Relaxed structures: CdMgO2

In CdMgO2, every O atom was replaced by S or Se. Each began in the structure of CdMgO2, and the atoms and the lattice relaxed within its symmetry.

CdMgO2 (Cmc21), relaxed in HSE06 (VASP) (doubtful: the result may have an error that comes from the set-up or the analysis):
{"group": "Cmc2_1", "cell": {"a": 3.16, "b": 12.705, "c": 5.191}, "sites": [["Cd", "4a", 0, 0.0573, 0.4979], ["Mg", "4a", 0, 0.3105, 0.5162], ["O", "4a", 0, 0.1983, 0.2467], ["O", "4a", 0, 0.442, 0.3153]]}

CdMgO2 (Cmc21), relaxed in PBEsol (VASP) (doubtful: the result may have an error that comes from the set-up or the analysis):
{"group": "Cmc2_1", "cell": {"a": 3.16, "b": 12.687, "c": 5.181}, "sites": [["Cd", "4a", 0, 0.0569, 0.0037], ["Mg", "4a", 0, 0.3106, 0.9823], ["O", "4a", 0, 0.1985, 0.2522], ["O", "4a", 0, 0.4421, 0.1857]]}

CdMgO2 (Cmc21), relaxed in r2SCAN (VASP) (doubtful: the result may have an error that comes from the set-up or the analysis):
{"group": "Cmc2_1", "cell": {"a": 3.16, "b": 12.701, "c": 5.187}, "sites": [["Cd", "4a", 0, 0.0572, 0.0024], ["Mg", "4a", 0, 0.3101, 0.9836], ["O", "4a", 0, 0.1989, 0.2544], ["O", "4a", 0, 0.4416, 0.1834]]}

CdMgS2 (Cmc21), unstable to distortion according to a learned potential, relaxed in HSE06 (VASP) (doubtful: the result may have an error that comes from the set-up or the analysis):
{"group": "Cmc2_1", "cell": {"a": 3.786, "b": 15.329, "c": 6.188}, "sites": [["Cd", "4a", 0, 0.0498, 0.0099], ["Mg", "4a", 0, 0.3134, 0.9789], ["S", "4a", 0, 0.1894, 0.2313], ["S", "4a", 0, 0.4442, 0.2039]]}

CdMgS2 (Cmc21), unstable to distortion according to a learned potential, relaxed in PBEsol (VASP) (doubtful: the result may have an error that comes from the set-up or the analysis):
{"group": "Cmc2_1", "cell": {"a": 3.763, "b": 15.227, "c": 6.158}, "sites": [["Cd", "4a", 0, 0.0483, 0.0121], ["Mg", "4a", 0, 0.3139, 0.9775], ["S", "4a", 0, 0.1888, 0.228], ["S", "4a", 0, 0.4448, 0.2063]]}

CdMgS2 (Cmc21), unstable to distortion according to a learned potential, relaxed in r2SCAN (VASP) (doubtful: the result may have an error that comes from the set-up or the analysis):
{"group": "Cmc2_1", "cell": {"a": 3.788, "b": 15.296, "c": 6.19}, "sites": [["Cd", "4a", 0, 0.0484, 0.0104], ["Mg", "4a", 0, 0.3126, 0.9782], ["S", "4a", 0, 0.189, 0.2312], ["S", "4a", 0, 0.4434, 0.2041]]}

CdMgSe2 (Cmc21), unstable to distortion according to a learned potential, relaxed in HSE06 (VASP) (doubtful: the result may have an error that comes from the set-up or the analysis):
{"group": "Cmc2_1", "cell": {"a": 3.964, "b": 16.09, "c": 6.462}, "sites": [["Cd", "4a", 0, 0.0483, 0.0131], ["Mg", "4a", 0, 0.3139, 0.9771], ["Se", "4a", 0, 0.1887, 0.2274], ["Se", "4a", 0, 0.4443, 0.2062]]}
